Relaxed structures: TbTi2Ga4

Films of TbTi2Ga4 with (101) faces were cut to different thicknesses. Each has the bulk's composition, and bare surfaces. The in-plane lattice was held at the bulk's, and all atoms relaxed.

TbTi2Ga4 (I4/mmm), spin-polarized, relaxed in PBEsol:
{"group": "I4/mmm", "cell": {"a": 6.674, "c": 5.381}, "sites": [["Ga", "8h", 0.1968, 0.1968, 0.5], ["Tb", "2a", 0, 0, 0], ["Ti", "4d", 0, 0.5, 0.25]]}

TbTi2Ga4 (I4/mmm), spin-polarized, relaxed in r2SCAN (doubtful):
{"group": "I4/mmm", "cell": {"a": 6.687, "c": 5.531}, "sites": [["Ga", "8h", 0.1942, 0.1942, 0.5], ["Tb", "2a", 0, 0, 0], ["Ti", "4d", 0, 0.5, 0.25]]}

The (101) surface of TbTi2Ga4 (I4/mmm), 4.2 Å film, spin-polarized, relaxed in PBEsol:
7
Lattice="5.4321 0.0001 0 -1.3327 5.266 0 0 0 15.5408" pbc="T T F"
Ga 0.133 1.517 6.589
Ga 2.662 4.765 6.589
Ti -0.074 4.286 6.716
Tb 2.767 2.075 7.77
Ti -1.158 5.13 8.825
Ga -0.032 2.633 8.952
Ga 1.539 4.651 8.952

The (101) surface of TbTi2Ga4 (I4/mmm), 4.2 Å film, spin-polarized, relaxed in r2SCAN:
7
Lattice="5.477 -0.0268 0 -1.3698 5.3031 0 0 0 15.5408" pbc="T T F"
Ga 0.111 1.52 6.581
Ga 2.661 4.796 6.581
Ti -0.092 4.309 6.697
Tb 2.779 2.073 7.77
Ti -1.196 5.168 8.843
Ga -0.03 2.654 8.96
Ga 1.527 4.654 8.96

The (101) surface of TbTi2Ga4 (I4/mmm), 8.4 Å film, spin-polarized, relaxed in PBEsol:
14
Lattice="5.4321 0.0001 0 -1.3327 5.266 0 0 0 19.73" pbc="T T F"
Ga -0.01 1.649 6.606
Ga 2.498 4.872 6.606
Ti -0.126 4.327 6.828
Tb 2.649 2.166 7.724
Ti 0 0 8.861
Ga -0.224 2.748 9.052
Ga 1.38 4.809 9.052
Ga 1.487 1.416 10.678
Ga 3.091 3.477 10.678
Ti 4.2 0.959 10.869
Tb 0.218 4.059 12.006
Ti 2.994 1.898 12.902
Ga 0.369 1.353 13.124
Ga 2.878 4.576 13.124

The (101) surface of TbTi2Ga4 (I4/mmm), 12.6 Å film, spin-polarized, relaxed in PBEsol:
21
Lattice="5.4321 0.0001 0 -1.3327 5.266 0 0 0 23.9193" pbc="T T F"
Ga 0.032 1.608 6.598
Ga 2.548 4.84 6.598
Ti -0.09 4.298 6.801
Tb 2.687 2.137 7.666
Ti -1.302 5.242 8.862
Ga -0.226 2.725 9.048
Ga 1.402 4.817 9.048
Ga 1.44 1.464 10.672
Ga 3.034 3.511 10.672
Ti 4.151 0.997 10.936
Tb 0.101 4.15 11.96
Ti 2.816 2.037 12.983
Ga 0.095 1.57 13.248
Ga 2.6 4.789 13.248
Ga 1.761 0.309 14.871
Ga 4.232 3.483 14.871
Ti 1.504 3.058 15.058
Tb 4.28 0.897 16.253
Ti 0.292 4.002 17.119
Ga 1.502 1.426 17.321
Ga 3.086 3.46 17.321
